Relaxed structures: BaAg2ZrTe4

Hydrostatic pressure was applied to BaAg2ZrTe4. The atoms and the lattice relaxed at each pressure.

BaAg2ZrTe4 (Cmm2), relaxed in PBE (VASP):
{"group": "Cmm2", "cell": {"a": 8.814, "b": 10.636, "c": 6.108}, "sites": [["Ag", "4c", 0.25, 0.25, 0.9577], ["Ba", "2b", 0, 0.5, 0.218], ["Te", "4d", 0.223, 0.5, 0.7247], ["Te", "4e", 0, 0.1884, 0.2403], ["Zr", "2a", 0, 0, 0.9365]]}

BaAg2ZrTe4 (Cmm2), at 1 GPa, relaxed in PBE (VASP):
{"group": "Cmm2", "cell": {"a": 8.738, "b": 10.505, "c": 5.935}, "sites": [["Ag", "4c", 0.25, 0.25, 0.9575], ["Ba", "2b", 0, 0.5, 0.2118], ["Te", "4d", 0.2226, 0.5, 0.7159], ["Te", "4e", 0, 0.1875, 0.2527], ["Zr", "2a", 0, 0, 0.936]]}

BaAg2ZrTe4 (Cmm2), at 2 GPa, relaxed in PBE (VASP):
{"group": "Cmm2", "cell": {"a": 8.683, "b": 10.387, "c": 5.807}, "sites": [["Ag", "4c", 0.25, 0.25, 0.9579], ["Ba", "2b", 0, 0.5, 0.2059], ["Te", "4d", 0.2224, 0.5, 0.7091], ["Te", "4e", 0, 0.1868, 0.2624], ["Zr", "2a", 0, 0, 0.9353]]}

BaAg2ZrTe4 (Cmm2), at 4 GPa, relaxed in PBE (VASP):
{"group": "Cmm2", "cell": {"a": 8.642, "b": 10.18, "c": 5.594}, "sites": [["Ag", "4c", 0.25, 0.25, 0.9601], ["Ba", "2b", 0, 0.5, 0.196], ["Te", "4d", 0.2218, 0.5, 0.6986], ["Te", "4e", 0, 0.1858, 0.2777], ["Zr", "2a", 0, 0, 0.9312]]}
